Computed properties of BaMgPd2Ag2 (P-3m1)

This crystal was built from BaMgPt2Zn2 (P-3m1) by replacing Pt by Pd, then replacing Zn by Ag.

Our DFT code relaxed the cell in r2SCAN, with our DFT code's soft PAW datasets, plane waves to 500 eV, Gaussian smearing of 0.1 eV. A copy was also relaxed with the hybrid HSE06 (our DFT code), PBEsol (our DFT code) and the machine-learned potential PET-OMAD-S.

Computing times, on virtual CPUs of a shared AMD EPYC server
Method | k-points | One run
r2SCAN (our DFT code) | 9×9×5 | 43 s on 1 CPU
PBEsol (our DFT code) | 9×9×5 | 29 s on 1 CPU
rSCAN (GPAW) | 9×9×5 | not given
r2SCAN-L (VASP) | 9×9×5 | not given
HSE06 (our DFT code) | 7×7×4 | 39 s on 4 CPUs
PET-OMAD-S | n/a | under 1 s on 1 CPU
One run is the wall time to compute the 6-atom cell from scratch, at fixed geometry with those k-points, plus any analysis of its bands, orbitals and charges, which differs between methods.

HSE06 tends to make a metal's bands too wide and its moments too large, so a GGA is often nearer to measurement. The density of states is a broadened average over interpolated bands, and can be 20% or more from the value at the Fermi level itself.

Formation energy (eV/atom): r2SCAN gives −0.314, HSE06 gives −0.388, PBEsol gives −0.273, PET-OMAD-S gives −0.270
Volume per atom (Å³): r2SCAN gives 22.93, HSE06 gives 23.28, PBEsol gives 22.13, PET-OMAD-S gives 22.00
Density of states at E_F (states/eV per atom): r2SCAN gives 0.38, HSE06 gives 0.29, PBEsol gives 0.41
Highest phonon at Γ (cm⁻¹): r2SCAN gives 186, HSE06 gives 180, PBEsol gives 193, PET-OMAD-S gives 205

It has no band gap in r2SCAN. It has none in HSE06 either.

At 0 K, r2SCAN finds no imaginary vibration at the zone centre, though PBEsol finds almost no stiffness against one strain.

Trigonal, P-3m1 (No. 164), with a = 4.596 Å, c = 7.521 Å
Mg 1b (0, 0, 1/2)
Ag 2d (2/3, 1/3, 0.319)
Ba 1a (0, 0, 0)
Pd 2d (1/3, 2/3, 0.312)